Relaxed structures: Hf3ZrCN2

Films of Hf3ZrCN2 with (11-20) faces were cut to different thicknesses. Each has the bulk's composition, and bare surfaces. Indices refer to the conventional cell of the ordered crystal (R3m). The in-plane lattice was held at the bulk's, and all atoms relaxed.

The (11-20) surface of Hf3ZrCN2 (R3m), 4.8 Å film, relaxed in r2SCAN:
21
Lattice="10.766 -0.0044 0 -0.9705 5.5206 0 0 0 16.2097" pbc="T T F"
C 5.531 0.074 6.524
Hf 9.391 0.884 6.517
Hf 5.959 4.022 6.497
Zr 3.772 1.638 6.556
N 2.152 3.158 6.635
Hf 0.562 4.47 6.614
N 10.114 2.735 6.651
N 10.581 0.001 8.105
N 2.664 0.441 8.105
Hf 6.569 1.205 8.105
Hf 1.04 1.992 8.105
C 4.91 2.771 8.105
Hf 8.727 3.511 8.105
Zr 3.332 4.403 8.105
N 10.114 2.735 9.559
N 2.152 3.158 9.574
Hf 0.562 4.47 9.596
C 5.531 0.074 9.686
Hf 9.391 0.884 9.692
Zr 3.772 1.638 9.654
Hf 5.959 4.022 9.712

The (11-20) surface of Hf3ZrCN2 (R3m), 4.8 Å film, relaxed in PBEsol:
21
Lattice="10.7024 0.0001 0 -0.9625 5.4749 0 0 0 16.2097" pbc="T T F"
C 5.504 0.071 6.527
Hf 9.338 0.87 6.534
Hf 5.924 3.965 6.519
Zr 3.74 1.632 6.576
N 10.053 2.718 6.639
N 2.133 3.14 6.634
Hf 0.557 4.476 6.632
N 2.641 0.439 8.105
Hf 6.533 1.181 8.105
Hf 1.023 1.977 8.105
C 4.881 2.745 8.105
Hf 8.698 3.483 8.105
Zr 3.303 4.371 8.105
N 9.593 5.464 8.105
Zr 3.74 1.632 9.634
N 10.053 2.718 9.571
N 2.133 3.14 9.576
Hf 0.557 4.476 9.578
C 5.504 0.071 9.682
Hf 9.338 0.87 9.675
Hf 5.924 3.965 9.69

The (11-20) surface of Hf3ZrCN2 (R3m), 6.4 Å film, relaxed in r2SCAN:
28
Lattice="10.766 -0.0044 0 -0.9705 5.5206 0 0 0 17.8145" pbc="T T F"
Hf 6.005 4.063 6.436
C 5.515 0.065 6.534
Hf 9.381 0.838 6.576
Zr 3.729 1.65 6.603
Hf 0.567 4.428 6.589
N 10.149 2.705 6.691
N 2.161 3.16 6.69
N 2.638 0.449 7.962
C 4.967 2.807 8.007
Zr 3.361 4.409 8.043
N 9.652 5.505 8.024
Hf 6.544 1.204 8.054
Hf 8.747 3.5 8.072
Hf 0.964 2.006 8.166
Hf 0.479 4.767 9.648
Hf 9.232 0.74 9.742
C 5.453 0.046 9.808
Zr 3.846 1.649 9.772
N 10.137 2.745 9.79
Hf 6.059 3.964 9.761
N 2.153 3.209 9.852
N 2.646 0.4 11.125
N 9.664 5.465 11.123
Hf 1.052 1.668 11.226
Hf 8.896 3.598 11.238
Zr 3.243 4.41 11.211
C 5.03 2.825 11.28
Hf 6.49 1.303 11.379

The (11-20) surface of Hf3ZrCN2 (R3m), 6.4 Å film, relaxed in PBEsol:
28
Lattice="10.7024 0.0001 0 -0.9625 5.4749 0 0 0 17.8145" pbc="T T F"
C 5.479 0.068 6.537
Hf 5.963 4.015 6.462
Hf 9.327 0.826 6.591
Zr 3.712 1.646 6.625
Hf 0.561 4.427 6.6
N 10.094 2.688 6.684
N 2.137 3.141 6.69
N 2.616 0.442 7.983
C 4.95 2.788 8.027
N 9.608 5.461 8.049
Hf 6.505 1.181 8.067
Hf 8.714 3.476 8.08
Zr 3.331 4.377 8.062
Hf 0.958 1.983 8.161
Hf 9.195 0.739 9.734
Hf 6.023 3.918 9.747
Hf 0.477 4.721 9.654
C 5.431 0.05 9.788
Zr 3.812 1.639 9.753
N 10.089 2.724 9.766
N 2.135 3.18 9.831
N 2.619 0.403 11.124
N 9.612 5.426 11.13
Hf 1.043 1.689 11.215
Hf 8.846 3.563 11.224
Zr 3.23 4.384 11.19
C 4.998 2.805 11.277
Hf 6.444 1.277 11.353

The (11-20) surface of Hf3ZrCN2 (R3m), 8.0 Å film, relaxed in r2SCAN:
35
Lattice="10.766 -0.0044 0 -0.9705 5.5206 0 0 0 19.4194" pbc="T T F"
Hf 5.966 4.066 6.423
C 5.485 0.059 6.503
Hf 9.372 0.847 6.563
Zr 3.748 1.646 6.577
Hf 0.545 4.468 6.615
N 10.166 2.698 6.696
N 2.154 3.17 6.677
N 2.623 0.447 7.975
Hf 6.563 1.185 8.043
C 4.955 2.796 7.998
N 9.681 5.491 7.992
Hf 0.992 2.02 8.127
Hf 8.772 3.479 8.132
Zr 3.33 4.404 8.067
C 5.508 0.057 9.71
Hf 9.357 0.708 9.71
Zr 3.85 1.653 9.71
N 10.152 2.727 9.71
N 2.136 3.204 9.71
Hf 6.019 3.938 9.71
Hf 0.467 4.753 9.71
Hf 0.992 2.02 11.292
Hf 8.772 3.479 11.287
N 2.623 0.447 11.444
Hf 6.563 1.185 11.377
C 4.955 2.796 11.421
Zr 3.33 4.404 11.352
N 9.681 5.491 11.427
N 10.166 2.698 12.724
N 2.154 3.17 12.742
Zr 3.748 1.646 12.842
Hf 0.545 4.468 12.804
C 5.485 0.059 12.916
Hf 9.372 0.847 12.856
Hf 5.966 4.066 12.996

The (11-20) surface of Hf3ZrCN2 (R3m), 8.0 Å film, relaxed in PBEsol:
35
Lattice="10.7024 0.0001 0 -0.9625 5.4749 0 0 0 19.4194" pbc="T T F"
C 5.456 0.054 6.521
Hf 5.936 4.008 6.464
Hf 9.331 0.825 6.591
Zr 3.715 1.636 6.607
Hf 0.535 4.47 6.623
N 10.112 2.681 6.7
N 2.129 3.152 6.686
N 2.6 0.446 8.009
Hf 6.521 1.171 8.047
C 4.926 2.772 8.022
N 9.646 5.453 8.045
Hf 0.985 2 8.13
Hf 8.733 3.457 8.134
Zr 3.302 4.37 8.08
C 5.482 0.059 9.71
Hf 9.291 0.713 9.71
Zr 3.817 1.635 9.71
N 10.106 2.711 9.71
N 2.121 3.191 9.71
Hf 5.986 3.901 9.71
Hf 0.468 4.727 9.71
Hf 0.985 2 11.29
Hf 8.733 3.457 11.285
Zr 3.302 4.37 11.339
N 2.6 0.446 11.411
Hf 6.521 1.171 11.372
C 4.926 2.772 11.397
N 9.646 5.453 11.374
N 10.112 2.681 12.719
N 2.129 3.152 12.734
Hf 9.331 0.825 12.828
Zr 3.715 1.636 12.813
Hf 0.535 4.47 12.796
C 5.456 0.054 12.898
Hf 5.936 4.008 12.955
